Relaxed structures: BaCaCd4Sb4

A uniaxial stress strained BaCaCd4Sb4 along [010]. Positive strain is tensile. Indices refer to the conventional cell of the ordered crystal (P2/m). On the hexagonal axes of the simpler crystal in which Ca and Ba aren't told apart, [010] is of the type <11-20>. The atoms and the rest of the lattice relaxed, so that the only stress is the imposed one.

BaCaCd4Sb4 (P2/m), +1.5% uniaxial strain along [010], relaxed in PBE:
{"group": "P2/m", "cell": {"a": 7.883, "b": 4.879, "c": 8.236, "beta": 90.39}, "sites": [["Ba", "1f", 0, 0.5, 0.5], ["Ca", "1a", 0, 0, 0], ["Cd", "2m", 0.3535, 0, 0.3275], ["Cd", "2n", 0.3828, 0.5, 0.8284], ["Sb", "2m", 0.2626, 0, 0.673], ["Sb", "2n", 0.2375, 0.5, 0.1514]]}

BaCaCd4Sb4 (P2/m), +3% uniaxial strain along [010], relaxed in PBE:
{"group": "P2/m", "cell": {"a": 7.852, "b": 4.951, "c": 8.202, "beta": 90.57}, "sites": [["Ba", "1f", 0, 0.5, 0.5], ["Ca", "1a", 0, 0, 0], ["Cd", "2m", 0.3522, 0, 0.3259], ["Cd", "2n", 0.3824, 0.5, 0.8261], ["Sb", "2m", 0.2626, 0, 0.6728], ["Sb", "2n", 0.2375, 0.5, 0.1504]]}

BaCaCd4Sb4 (P2/m), +4.5% uniaxial strain along [010], relaxed in PBE:
{"group": "P2/m", "cell": {"a": 7.824, "b": 5.023, "c": 8.167, "beta": 90.81}, "sites": [["Ba", "1f", 0, 0.5, 0.5], ["Ca", "1a", 0, 0, 0], ["Cd", "2m", 0.3513, 0, 0.3248], ["Cd", "2n", 0.3822, 0.5, 0.8244], ["Sb", "2m", 0.2625, 0, 0.6729], ["Sb", "2n", 0.2374, 0.5, 0.1497]]}

BaCaCd4Sb4 (P2/m), +4.5% uniaxial strain along [010], other dimensions held, relaxed in PBE:
{"group": "P2/m", "cell": {"a": 7.916, "b": 5.023, "c": 8.271, "beta": 90.24}, "sites": [["Ba", "1f", 0, 0.5, 0.5], ["Ca", "1a", 0, 0, 0], ["Cd", "2m", 0.3526, 0, 0.3254], ["Cd", "2n", 0.3811, 0.5, 0.8255], ["Sb", "2m", 0.2638, 0, 0.6724], ["Sb", "2n", 0.2398, 0.5, 0.1507]]}
